Relaxed structures: WRu5Al4

In WRu5Al4, every Ru atom was replaced by Cu, Rh or Pt. Each began in the structure of WRu5Al4, and the atoms and the lattice relaxed within its symmetry.

WCu5Al4 (P4/mmm), relaxed in PBEsol:
{"group": "P4/mmm", "cell": {"a": 2.831, "c": 16.069}, "sites": [["Al", "2g", 0, 0, 0.2038], ["Al", "2g", 0, 0, 0.4009], ["Cu", "1d", 0.5, 0.5, 0.5], ["Cu", "2h", 0.5, 0.5, 0.1108], ["Cu", "2h", 0.5, 0.5, 0.3017], ["W", "1a", 0, 0, 0]]}

WRh5Al4 (P4/mmm), relaxed in PBEsol:
{"group": "P4/mmm", "cell": {"a": 2.9, "c": 15.877}, "sites": [["Al", "2g", 0, 0, 0.2116], ["Al", "2g", 0, 0, 0.404], ["Rh", "1d", 0.5, 0.5, 0.5], ["Rh", "2h", 0.5, 0.5, 0.1156], ["Rh", "2h", 0.5, 0.5, 0.3093], ["W", "1a", 0, 0, 0]]}

WPt5Al4 (P4/mmm), unstable to distortion according to a learned potential, relaxed in PBEsol:
{"group": "P4/mmm", "cell": {"a": 2.8, "c": 18.376}, "sites": [["Al", "2g", 0, 0, 0.2049], ["Al", "2g", 0, 0, 0.4021], ["Pt", "1d", 0.5, 0.5, 0.5], ["Pt", "2h", 0.5, 0.5, 0.1081], ["Pt", "2h", 0.5, 0.5, 0.3046], ["W", "1a", 0, 0, 0]]}

WCu5Al4 (P4/mmm), held on the lattice of WRu5Al4, relaxed in r2SCAN:
{"group": "P4/mmm", "cell": {"a": 3.002, "c": 15.096}, "sites": [["Al", "2g", 0, 0, 0.2017], ["Al", "2g", 0, 0, 0.4008], ["Cu", "1d", 0.5, 0.5, 0.5], ["Cu", "2h", 0.5, 0.5, 0.1119], ["Cu", "2h", 0.5, 0.5, 0.303], ["W", "1a", 0, 0, 0]]}

WCu5Al4 (P4/mmm), held on the lattice of WRu5Al4, relaxed in PBEsol:
{"group": "P4/mmm", "cell": {"a": 2.985, "c": 15.125}, "sites": [["Al", "2g", 0, 0, 0.2012], ["Al", "2g", 0, 0, 0.4005], ["Cu", "1d", 0.5, 0.5, 0.5], ["Cu", "2h", 0.5, 0.5, 0.1108], ["Cu", "2h", 0.5, 0.5, 0.3022], ["W", "1a", 0, 0, 0]]}
